Relaxed structures: V2Mo3Cr4

Films of V2Mo3Cr4 with (10-10) faces were cut to different thicknesses. Each has the bulk's composition, and bare surfaces. Indices refer to the conventional cell of the ordered crystal (P-3m1). The in-plane lattice was held at the bulk's, and all atoms relaxed.

V2Mo3Cr4 (P-3m1), relaxed in PBEsol:
{"group": "P-3m1", "cell": {"a": 4.186, "c": 7.681}, "sites": [["Cr", "2c", 0, 0, 0.3314], ["Cr", "2d", "1/3", "2/3", 0.8902], ["Mo", "1a", 0, 0, 0], ["Mo", "2d", "1/3", "2/3", 0.5625], ["V", "2d", "1/3", "2/3", 0.2158]]}

V2Mo3Cr4 (P-3m1), relaxed in r2SCAN+rVV10:
{"group": "P-3m1", "cell": {"a": 4.2, "c": 7.721}, "sites": [["Cr", "2c", 0, 0, 0.332], ["Cr", "2d", "1/3", "2/3", 0.89], ["Mo", "1a", 0, 0, 0], ["Mo", "2d", "1/3", "2/3", 0.5633], ["V", "2d", "1/3", "2/3", 0.2155]]}

The (10-10) surface of V2Mo3Cr4 (P-3m1), 3.6 Å film, relaxed in r2SCAN:
9
Lattice="4.2093 0 0 0 7.7402 0 0 0 15.4193" pbc="T T F"
Mo 0 4.271 6.594
V 0 1.667 6.678
Cr 0 6.722 6.794
Mo 2.105 0 7.71
Cr 2.105 2.629 7.723
Cr 2.105 5.111 7.696
Cr 0 1.018 8.625
V 0 6.074 8.741
Mo 0 3.469 8.825

The (10-10) surface of V2Mo3Cr4 (P-3m1), 3.6 Å film, relaxed in PBEsol:
9
Lattice="4.1857 0 0 0 7.6808 0 0 0 15.4193" pbc="T T F"
Mo 0 4.239 6.595
V 0 1.664 6.69
Cr 0 6.679 6.791
Mo 2.093 0 7.71
Cr 2.093 2.612 7.736
Cr 2.093 5.069 7.683
Cr 0 1.002 8.629
V 0 6.017 8.729
Mo 0 3.442 8.825

The (10-10) surface of V2Mo3Cr4 (P-3m1), 3.6 Å film, relaxed in r2SCAN+rVV10:
9
Lattice="4.1997 0 0 0 7.7211 0 0 0 15.4193" pbc="T T F"
Mo 0 4.259 6.592
V 0 1.662 6.677
Cr 0 6.705 6.791
Mo 2.1 0 7.71
Cr 2.1 2.622 7.723
Cr 2.1 5.099 7.696
Cr 0 1.016 8.628
V 0 6.059 8.743
Mo 0 3.462 8.827

The (10-10) surface of V2Mo3Cr4 (P-3m1), 7.3 Å film, relaxed in r2SCAN:
18
Lattice="4.2093 0 0 0 7.7402 0 0 0 19.0482" pbc="T T F"
Mo 0 4.33 6.543
V 0 1.607 6.692
Cr 0 6.731 6.738
Cr 2.105 2.583 7.701
Cr 2.105 5.119 7.668
Mo 2.105 7.717 7.692
Cr 0 0.884 8.897
Mo 0 3.409 8.885
V 0 6.065 8.905
V 2.105 1.675 10.143
Mo 2.105 4.331 10.163
Cr 2.105 6.856 10.151
Cr 0 5.157 11.347
Mo 0 0.023 11.356
Cr 0 2.621 11.381
Cr 2.105 1.009 12.31
V 2.105 6.133 12.356
Mo 2.105 3.411 12.505

The (10-10) surface of V2Mo3Cr4 (P-3m1), 7.3 Å film, relaxed in PBEsol:
18
Lattice="4.1857 0 0 0 7.6808 0 0 0 19.0482" pbc="T T F"
Mo 0 4.281 6.563
V 0 1.599 6.703
Cr 0 6.674 6.758
Cr 2.093 2.556 7.711
Cr 2.093 5.08 7.682
Mo 2.093 7.658 7.701
Cr 0 0.874 8.897
Mo 0 3.381 8.895
V 0 6.012 8.912
V 2.093 1.668 10.136
Mo 2.093 4.3 10.153
Cr 2.093 6.807 10.151
Mo 0 0.023 11.347
Cr 0 5.125 11.337
Cr 0 2.6 11.367
Cr 2.093 1.006 12.291
V 2.093 6.082 12.345
Mo 2.093 3.4 12.485

The (10-10) surface of V2Mo3Cr4 (P-3m1), 7.3 Å film, relaxed in r2SCAN+rVV10:
18
Lattice="4.1997 0 0 0 7.7211 0 0 0 19.0482" pbc="T T F"
Mo 0 4.316 6.544
V 0 1.605 6.691
Cr 0 6.716 6.738
Cr 2.1 2.577 7.702
Cr 2.1 5.107 7.672
Mo 2.1 7.699 7.695
Cr 0 0.881 8.899
Mo 0 3.4 8.887
V 0 6.049 8.907
V 2.1 1.672 10.141
Cr 2.1 6.84 10.149
Mo 2.1 4.321 10.161
Cr 0 5.144 11.346
Mo 0 0.022 11.353
Cr 0 2.614 11.376
Cr 2.1 1.005 12.31
V 2.1 6.116 12.358
Mo 2.1 3.405 12.504

The (10-10) surface of V2Mo3Cr4 (P-3m1), 10.9 Å film, relaxed in r2SCAN:
27
Lattice="4.2093 0 0 0 7.7402 0 0 0 22.6771" pbc="T T F"
Mo 0 4.314 6.554
V 0 1.617 6.673
Cr 0 6.755 6.724
Cr 2.105 2.568 7.715
Cr 2.105 5.109 7.681
Mo 2.105 7.715 7.685
Cr 0 0.889 8.88
Mo 0 3.41 8.888
V 0 6.079 8.887
V 2.105 1.68 10.117
Mo 2.105 4.374 10.122
Cr 2.105 6.909 10.113
Mo 0 0 11.339
Cr 0 2.576 11.341
Cr 0 5.165 11.336
Cr 2.105 0.832 12.564
Mo 2.105 3.366 12.555
V 2.105 6.06 12.561
V 0 1.661 13.791
Mo 0 4.33 13.789
Cr 0 6.851 13.797
Mo 2.105 0.026 14.993
Cr 2.105 2.631 14.997
Cr 2.105 5.172 14.962
Cr 0 0.985 15.953
V 0 6.123 16.004
Mo 0 3.426 16.123

The (10-10) surface of V2Mo3Cr4 (P-3m1), 10.9 Å film, relaxed in PBEsol:
27
Lattice="4.1857 0 0 0 7.6808 0 0 0 22.6771" pbc="T T F"
Mo 0 4.278 6.584
V 0 1.612 6.691
Cr 0 6.708 6.752
Cr 2.093 2.545 7.73
Cr 2.093 5.076 7.699
Mo 2.093 7.66 7.7
Cr 0 0.881 8.894
Mo 0 3.386 8.905
V 0 6.03 8.905
V 2.093 1.669 10.123
Mo 2.093 4.334 10.128
Cr 2.093 6.857 10.121
Mo 0 0 11.339
Cr 0 2.551 11.341
Cr 0 5.13 11.337
Mo 2.093 3.347 12.549
Cr 2.093 0.823 12.556
V 2.093 6.012 12.554
V 0 1.651 13.772
Mo 0 4.295 13.772
Cr 0 6.799 13.783
Cr 2.093 5.135 14.947
Mo 2.093 0.02 14.977
Cr 2.093 2.605 14.978
Cr 0 0.973 15.926
V 0 6.069 15.986
Mo 0 3.402 16.093

The (10-10) surface of V2Mo3Cr4 (P-3m1), 10.9 Å film, relaxed in r2SCAN+rVV10:
27
Lattice="4.1997 0 0 0 7.7211 0 0 0 22.6771" pbc="T T F"
Mo 0 4.303 6.559
V 0 1.616 6.674
Cr 0 6.74 6.727
Cr 2.1 2.563 7.719
Cr 2.1 5.099 7.688
Mo 2.1 7.697 7.691
Cr 0 0.886 8.886
Mo 0 3.401 8.893
V 0 6.063 8.893
V 2.1 1.675 10.12
Mo 2.1 4.361 10.125
Cr 2.1 6.891 10.116
Mo 0 0 11.339
Cr 0 2.569 11.341
Cr 0 5.152 11.336
Cr 2.1 0.83 12.561
Mo 2.1 3.36 12.552
V 2.1 6.046 12.557
V 0 1.658 13.784
Mo 0 4.32 13.784
Cr 0 6.835 13.791
Mo 2.1 0.024 14.987
Cr 2.1 2.622 14.99
Cr 2.1 5.158 14.958
Cr 0 0.981 15.95
V 0 6.105 16.003
Mo 0 3.418 16.118

The (10-10) surface of V2Mo3Cr4 (P-3m1), 14.5 Å film, relaxed in r2SCAN:
36
Lattice="4.2093 0 0 0 7.7402 0 0 0 26.3061" pbc="T T F"
Mo 0 4.28 6.55
V 0 1.601 6.669
Cr 0 6.726 6.728
Cr 2.105 2.556 7.711
Cr 2.105 5.09 7.673
Mo 2.105 7.699 7.678
Cr 0 0.877 8.872
Mo 0 3.396 8.886
V 0 6.06 8.875
V 2.105 1.667 10.103
Mo 2.105 4.357 10.123
Cr 2.105 6.893 10.103
Cr 0 5.162 11.35
Mo 0 7.732 11.333
Cr 0 2.565 11.354
Cr 2.105 0.84 12.544
Mo 2.105 3.367 12.551
V 2.105 6.072 12.551
V 0 1.668 13.755
Mo 0 4.373 13.755
Cr 0 6.9 13.762
Mo 2.105 0.008 14.973
Cr 2.105 2.578 14.956
Cr 2.105 5.175 14.952
Cr 0 0.847 16.203
Mo 0 3.383 16.183
V 0 6.073 16.203
V 2.105 1.68 17.431
Mo 2.105 4.344 17.42
Cr 2.105 6.863 17.434
Mo 0 0.041 18.628
Cr 0 2.65 18.634
Cr 0 5.184 18.595
Cr 2.105 1.014 19.578
V 2.105 6.14 19.637
Mo 2.105 3.46 19.756

The (10-10) surface of V2Mo3Cr4 (P-3m1), 14.5 Å film, relaxed in PBEsol:
36
Lattice="4.1857 0 0 0 7.6808 0 0 0 26.3061" pbc="T T F"
Mo 0 4.24 6.589
V 0 1.595 6.698
Cr 0 6.677 6.769
Cr 2.093 2.53 7.734
Cr 2.093 5.053 7.7
Mo 2.093 7.642 7.703
Cr 0 0.868 8.896
Mo 0 3.37 8.914
V 0 6.009 8.904
V 2.093 1.657 10.12
Mo 2.093 4.317 10.139
Cr 2.093 6.842 10.122
Mo 0 7.675 11.34
Cr 0 2.541 11.364
Cr 0 5.128 11.358
Cr 2.093 0.834 12.548
Mo 2.093 3.349 12.554
V 2.093 6.023 12.554
V 0 1.658 13.752
Mo 0 4.331 13.752
Cr 0 6.847 13.758
Cr 2.093 2.552 14.948
Cr 2.093 5.139 14.942
Mo 2.093 0.006 14.966
Cr 0 0.839 16.184
Mo 0 3.363 16.168
V 0 6.024 16.186
V 2.093 1.672 17.402
Mo 2.093 4.311 17.392
Cr 2.093 6.812 17.41
Mo 0 0.038 18.603
Cr 0 2.628 18.606
Cr 0 5.151 18.572
Cr 2.093 1.004 19.537
V 2.093 6.086 19.608
Mo 2.093 3.441 19.717

The (10-10) surface of V2Mo3Cr4 (P-3m1), 14.5 Å film, relaxed in r2SCAN+rVV10:
36
Lattice="4.1997 0 0 0 7.7211 0 0 0 26.3061" pbc="T T F"
Mo 0 4.271 6.558
V 0 1.6 6.675
Cr 0 6.712 6.735
Cr 2.1 2.552 7.718
Cr 2.1 5.081 7.684
Mo 2.1 7.683 7.688
Cr 0 0.875 8.882
Mo 0 3.388 8.895
V 0 6.045 8.885
V 2.1 1.664 10.11
Mo 2.1 4.346 10.129
Cr 2.1 6.876 10.111
Mo 0 7.713 11.336
Cr 0 2.559 11.357
Cr 0 5.15 11.352
Cr 2.1 0.839 12.546
Mo 2.1 3.36 12.552
V 2.1 6.057 12.552
V 0 1.664 13.754
Mo 0 4.361 13.754
Cr 0 6.882 13.76
Cr 2.1 5.162 14.949
Mo 2.1 0.008 14.97
Cr 2.1 2.571 14.954
Cr 0 0.845 16.195
Mo 0 3.375 16.177
V 0 6.057 16.196
V 2.1 1.676 17.421
Mo 2.1 4.333 17.411
Cr 2.1 6.846 17.424
Mo 0 0.039 18.618
Cr 0 2.64 18.622
Cr 0 5.169 18.588
Cr 2.1 1.009 19.571
V 2.1 6.121 19.631
Mo 2.1 3.45 19.748
